Relaxed structures: Nb6SnS8

In Nb6SnS8, one S atom in 24 (4-fold site) was replaced by Cl or Se. All runs used one cell of 45 atoms, in which the atoms and the lattice relaxed.

Nb6SnS8 (P-3), relaxed in HSE06:
{"group": "P-3", "cell": {"a": 9.585, "c": 3.358}, "sites": [["Nb", "6g", 0.11, 0.6234, 0.2488], ["S", "2d", "1/3", "2/3", 0.7492], ["S", "6g", 0.0569, 0.3422, 0.2514], ["Sn", "1a", 0, 0, 0]]}

Nb6SnS8 (P-3), relaxed in HSE03:
{"group": "P-3", "cell": {"a": 9.584, "c": 3.362}, "sites": [["Nb", "6g", 0.1105, 0.6237, 0.2488], ["S", "2d", "1/3", "2/3", 0.7492], ["S", "6g", 0.0567, 0.342, 0.2514], ["Sn", "1a", 0, 0, 0]]}

Cl substituting for S (4-fold site) in Nb6SnS8 (P-3), 1 in 24, relaxed in PBEsol:
45
Lattice="-9.5106 -0.0175 3.3507 4.7393 -8.201 3.3484 4.7696 8.2182 3.348" pbc="T T T"
Sn -0.106 -0.056 0.127
Nb 2.858 -3.112 2.506
S -1.894 -2.338 2.498
Nb -4.094 -0.946 2.507
Cl 2.945 -0.424 2.494
S -1.063 2.791 2.495
Nb 1.251 4.003 2.506
Sn -0.271 0.007 3.563
Nb -5.395 0.962 4.135
S 1.779 -7.761 4.182
Nb 1.902 -5.154 4.173
Nb -1.241 -4.001 4.171
S 1.093 -2.792 4.176
S -4.764 -2.748 4.192
S 4.749 -2.73 4.161
S -2.954 0.448 4.184
Nb 4.118 0.972 4.202
S -7.599 2.32 4.183
S 1.906 2.339 4.179
Nb -2.843 3.068 4.174
Nb 3.536 4.223 4.174
S 5.864 5.437 4.182
S 0.014 5.475 4.176
S -5.842 -5.456 5.841
S -1.913 -2.332 5.84
S 7.626 -2.312 5.843
Nb 5.419 -0.928 5.847
S 2.976 -0.447 5.838
S -4.741 2.737 5.844
S 4.777 2.747 5.843
S -1.068 2.798 5.842
S -1.763 7.756 5.849
S 0.007 -5.467 5.852
Nb -3.526 -4.227 5.851
Nb 2.863 -3.058 5.85
Nb -4.085 -0.938 5.852
Nb 1.242 3.998 5.853
Nb -1.88 5.146 5.852
Sn 0.022 -0.026 6.873
Nb -1.235 -3.988 7.519
S 1.091 -2.767 7.526
S -2.953 0.443 7.53
Nb 4.098 0.949 7.517
S 1.896 2.33 7.526
Nb -2.842 3.052 7.514

Cl substituting for S (4-fold site) in Nb6SnS8 (P-3), 1 in 24, relaxed in r2SCAN:
45
Lattice="-9.7053 -0.0213 3.3705 4.8351 -8.3761 3.3733 4.8718 8.3967 3.3722" pbc="T T T"
S -1.932 -2.404 2.542
Nb -4.193 -0.938 2.541
Cl 3.02 -0.456 2.53
S -1.07 2.846 2.533
Nb 1.34 4.088 2.544
Nb 2.892 -3.235 2.552
Sn -0.441 0.093 3.28
S 1.784 -7.922 4.227
Nb 1.974 -5.244 4.228
Nb -1.301 -4.088 4.222
S 1.123 -2.911 4.23
S -4.859 -2.816 4.244
S 4.848 -2.793 4.212
S -3.031 0.459 4.232
Nb -5.483 0.934 4.172
S -7.705 2.387 4.231
S 1.995 2.416 4.226
Nb -2.861 3.157 4.229
Nb 3.584 4.323 4.226
S 6.002 5.497 4.238
S 0.024 5.584 4.224
Nb 4.22 0.946 4.256
S -5.953 -5.585 5.905
S 0.012 -5.598 5.917
Nb -3.541 -4.327 5.917
Nb 2.9 -3.175 5.92
S -1.964 -2.404 5.904
S 7.793 -2.366 5.909
Nb -4.175 -0.927 5.912
Nb 5.509 -0.916 5.906
S 3.049 -0.475 5.898
S -4.826 2.785 5.906
S -1.079 2.847 5.907
S 4.879 2.795 5.907
Nb 1.329 4.084 5.915
Nb -1.931 5.206 5.921
S -1.762 7.897 5.91
Sn 9.37 0.014 6.554
Sn 0.112 0.279 6.599
Nb -1.29 -4.067 7.591
S 1.127 -2.89 7.604
S -3.051 0.461 7.597
Nb 4.2 0.918 7.587
S 1.967 2.391 7.603
Nb -2.864 3.136 7.592

Cl substituting for S (4-fold site) in Nb6SnS8 (P-3), 1 in 24, relaxed in HSE06:
45
Lattice="-9.6497 -0.0196 3.3449 4.8086 -8.3275 3.3472 4.842 8.3458 3.3452" pbc="T T T"
Nb 2.877 -3.215 2.53
S -1.928 -2.388 2.52
Nb -4.17 -0.928 2.521
Cl 3.013 -0.455 2.509
S -1.06 2.841 2.511
Nb 1.335 4.062 2.524
Sn -0.438 0.079 3.259
Nb -5.451 0.926 4.143
S 1.775 -7.866 4.197
Nb 1.966 -5.208 4.192
Nb -1.295 -4.063 4.189
S 1.114 -2.895 4.195
S -4.828 -2.798 4.21
S 4.824 -2.777 4.178
S -3.022 0.467 4.203
Nb 4.201 0.938 4.218
S -7.659 2.372 4.197
S 1.987 2.396 4.194
Nb -2.844 3.144 4.192
Nb 3.559 4.295 4.191
S 5.962 5.463 4.202
S 0.024 5.552 4.191
S 0.013 -5.562 5.869
S -5.912 -5.541 5.856
Nb -3.515 -4.298 5.869
Nb 2.883 -3.157 5.871
S -1.95 -2.384 5.857
S 7.739 -2.354 5.861
Nb -4.156 -0.918 5.866
Nb 5.48 -0.908 5.861
S 3.041 -0.477 5.851
S -4.798 2.771 5.859
S -1.068 2.838 5.856
S 4.853 2.779 5.858
Nb 1.324 4.057 5.868
Nb -1.922 5.175 5.872
S -1.752 7.847 5.861
Sn 9.337 0.007 6.533
Sn 0.032 0.218 6.568
Nb -1.285 -4.045 7.532
S 1.117 -2.87 7.543
S -3.027 0.462 7.538
Nb 4.178 0.913 7.527
S 1.964 2.376 7.543
Nb -2.845 3.123 7.529

Cl substituting for S (4-fold site) in Nb6SnS8 (P-3), 1 in 24, relaxed in HSE03:
45
Lattice="-9.6458 -0.023 3.3526 4.8028 -8.3212 3.3524 4.8418 8.3425 3.3497" pbc="T T T"
Nb 2.874 -3.204 2.524
S -1.932 -2.39 2.517
Nb -4.166 -0.931 2.52
Cl 3.009 -0.446 2.504
S -1.064 2.843 2.508
Nb 1.326 4.061 2.522
Sn -0.407 0.078 3.375
Nb -5.45 0.933 4.143
S 1.774 -7.866 4.198
Nb 1.959 -5.206 4.19
Nb -1.295 -4.063 4.188
S 1.111 -2.885 4.193
S -4.83 -2.796 4.21
S 4.818 -2.772 4.176
S -3.018 0.462 4.204
Nb 4.197 0.947 4.217
S -7.662 2.369 4.197
S 1.977 2.394 4.193
Nb -2.848 3.144 4.191
Nb 3.559 4.291 4.19
S 5.959 5.472 4.199
S 0.023 5.552 4.19
S 0.01 -5.557 5.871
S -5.916 -5.536 5.859
Nb -3.525 -4.297 5.872
Nb 2.881 -3.146 5.871
S -1.954 -2.385 5.858
S 7.731 -2.352 5.861
Nb -4.155 -0.922 5.87
Nb 5.478 -0.909 5.862
S 3.038 -0.47 5.851
S -4.797 2.771 5.861
S -1.072 2.847 5.859
S 4.85 2.781 5.859
Nb 1.314 4.055 5.869
Nb -1.921 5.18 5.872
S -1.749 7.849 5.863
Sn 9.349 -0.027 6.659
Sn 0.069 0.138 6.702
Nb -1.286 -4.044 7.537
S 1.112 -2.851 7.546
S -3.024 0.457 7.544
Nb 4.174 0.921 7.531
S 1.951 2.374 7.545
Nb -2.848 3.119 7.533

Se substituting for S (4-fold site) in Nb6SnS8 (P-3), 1 in 24, relaxed in PBEsol:
45
Lattice="-9.4744 -0.0139 3.3566 4.7266 -8.2281 3.3605 4.7499 8.2407 3.3584" pbc="T T T"
Nb 2.855 -3.116 2.538
S -1.861 -2.341 2.527
Nb -4.075 -0.949 2.535
Se 2.796 -0.428 2.527
S -1.059 2.793 2.527
Nb 1.243 4.02 2.537
Sn -0.177 0.036 3.193
S 1.772 -7.783 4.22
Nb 1.899 -5.181 4.214
Nb -1.218 -4.009 4.208
S 1.095 -2.834 4.218
S -4.743 -2.748 4.217
S 4.739 -2.737 4.211
S -2.961 0.454 4.221
Nb -5.393 0.959 4.174
Nb 4.091 0.97 4.236
S -7.584 2.353 4.203
S 1.898 2.367 4.227
Nb -2.837 3.063 4.207
Nb 3.533 4.231 4.211
S 5.844 5.409 4.217
S 0.016 5.495 4.212
S -5.81 -5.486 5.878
S 0.006 -5.485 5.882
Nb -3.513 -4.216 5.887
Nb 2.86 -3.072 5.896
S -1.868 -2.337 5.883
S 7.62 -2.329 5.887
Nb -4.08 -0.949 5.892
Nb 5.405 -0.937 5.893
S 2.959 -0.445 5.89
S -4.727 2.733 5.883
S -1.062 2.792 5.878
S 4.758 2.753 5.896
Nb 1.238 4.026 5.896
Nb -1.869 5.155 5.891
S -1.77 7.781 5.874
Sn 0.012 -0.024 6.554
Nb -1.217 -4.008 7.563
S 1.091 -2.806 7.575
S -2.949 0.442 7.569
Nb 4.082 0.95 7.565
S 1.894 2.359 7.572
Nb -2.831 3.043 7.558
Sn -0.054 0.006 9.897

Se substituting for S (4-fold site) in Nb6SnS8 (P-3), 1 in 24, relaxed in r2SCAN:
45
Lattice="-9.6535 -0.0099 3.3843 4.8182 -8.3847 3.3844 4.8353 8.3946 3.3843" pbc="T T T"
Nb 2.896 -3.219 2.594
S -1.891 -2.373 2.595
Nb -4.19 -0.927 2.595
Se 2.844 -0.448 2.594
Sn -0.176 0.025 2.598
S -1.075 2.835 2.599
Nb 1.315 4.11 2.596
S 1.751 -7.915 4.288
Nb 1.967 -5.264 4.292
Nb -1.267 -4.059 4.288
S 1.131 -2.933 4.287
S -4.829 -2.799 4.291
S 4.829 -2.789 4.283
S -3.067 0.475 4.288
Nb -5.502 0.94 4.256
Nb 4.155 0.948 4.315
S -7.69 2.443 4.277
S 1.963 2.449 4.296
Nb -2.856 3.134 4.288
Nb 3.569 4.334 4.288
S 5.967 5.457 4.286
S 0.012 5.596 4.286
S -5.913 -5.594 5.977
S 0.007 -5.588 5.975
Nb -3.524 -4.277 5.975
Nb 2.897 -3.182 5.98
S -1.888 -2.362 5.978
S 7.768 -2.359 5.98
Nb -4.191 -0.925 5.978
Nb 5.468 -0.918 5.979
S 2.997 -0.455 5.988
Sn -0.025 -0.006 5.978
S -4.818 2.787 5.976
S -1.077 2.824 5.976
S 4.843 2.801 5.985
Nb 1.309 4.113 5.981
Nb -1.92 5.197 5.978
S -1.825 7.929 5.97
Nb -1.267 -4.056 7.669
S 1.131 -2.913 7.672
S -3.063 0.466 7.669
Nb 4.147 0.93 7.672
S 1.963 2.446 7.672
Nb -2.854 3.116 7.665
Sn -0.021 0.003 9.364

Se substituting for S (4-fold site) in Nb6SnS8 (P-3), 1 in 24, relaxed in HSE06:
45
Lattice="-9.5973 -0.0083 3.3537 4.794 -8.3457 3.3608 4.8074 8.3524 3.3582" pbc="T T T"
S -1.88 -2.372 2.549
Nb -4.145 -0.919 2.549
Se 2.851 -0.453 2.548
S -1.059 2.847 2.549
Nb 2.881 -3.195 2.557
Nb 1.313 4.08 2.557
Sn -0.23 0.004 2.909
S 1.776 -7.869 4.235
Nb 1.963 -5.223 4.235
Nb -1.255 -4.05 4.229
S 1.123 -2.91 4.235
S -4.791 -2.783 4.234
S 4.812 -2.777 4.229
S -3.026 0.482 4.232
Nb -5.451 0.931 4.191
S -7.636 2.42 4.218
S 1.964 2.425 4.244
Nb -2.835 3.137 4.226
Nb 3.552 4.301 4.232
S 5.929 5.442 4.235
S 0.022 5.57 4.229
Nb 4.154 0.939 4.254
S 0.018 -5.564 5.903
S -5.867 -5.539 5.899
Nb -3.496 -4.267 5.907
Nb 2.885 -3.158 5.914
S -1.881 -2.365 5.904
S 7.725 -2.366 5.91
Nb -4.155 -0.919 5.905
Nb 5.459 -0.912 5.911
S 3.022 -0.472 5.912
S -4.781 2.775 5.901
S -1.06 2.844 5.898
S 4.827 2.785 5.914
Nb 1.311 4.084 5.915
Nb -1.909 5.187 5.909
S -1.775 7.873 5.892
Sn -0.194 -0.025 6.273
Nb -1.253 -4.049 7.583
S 1.123 -2.889 7.591
S -3.015 0.472 7.581
Nb 4.149 0.917 7.582
S 1.964 2.421 7.59
Nb -2.832 3.12 7.576
Sn -0.205 -0.017 9.628

Se substituting for S (4-fold site) in Nb6SnS8 (P-3), 1 in 24, relaxed in HSE03:
45
Lattice="-9.5956 -0.0088 3.3582 4.7924 -8.3456 3.3645 4.8069 8.353 3.3623" pbc="T T T"
Nb 2.882 -3.193 2.561
S -1.879 -2.373 2.554
Nb -4.145 -0.922 2.554
Se 2.848 -0.45 2.554
S -1.062 2.845 2.554
Nb 1.308 4.081 2.561
Sn -0.222 0.001 2.883
S 1.771 -7.871 4.242
Nb 1.959 -5.227 4.242
Nb -1.253 -4.051 4.236
S 1.123 -2.91 4.242
S -4.792 -2.782 4.242
S 4.81 -2.776 4.236
S -3.027 0.48 4.24
Nb -5.453 0.936 4.199
S -7.638 2.421 4.225
Nb -2.838 3.133 4.233
Nb 3.555 4.301 4.239
S 5.929 5.443 4.242
S 0.021 5.571 4.236
Nb 4.15 0.943 4.262
S 1.961 2.428 4.25
S 0.017 -5.564 5.912
S -5.869 -5.542 5.909
Nb -3.501 -4.266 5.916
Nb 2.886 -3.155 5.922
S -1.879 -2.367 5.913
S 7.725 -2.366 5.919
Nb -4.153 -0.922 5.915
Nb 5.457 -0.914 5.92
S 3.017 -0.468 5.922
S -4.781 2.774 5.911
S -1.063 2.842 5.908
S 4.825 2.786 5.923
Nb 1.306 4.086 5.924
Nb -1.907 5.19 5.918
S -1.779 7.877 5.902
Sn -0.166 -0.026 6.25
Nb -1.251 -4.05 7.594
S 1.123 -2.888 7.602
S -3.016 0.471 7.593
Nb 4.144 0.922 7.595
S 1.96 2.423 7.601
Nb -2.835 3.116 7.588
Sn -0.185 -0.022 9.607
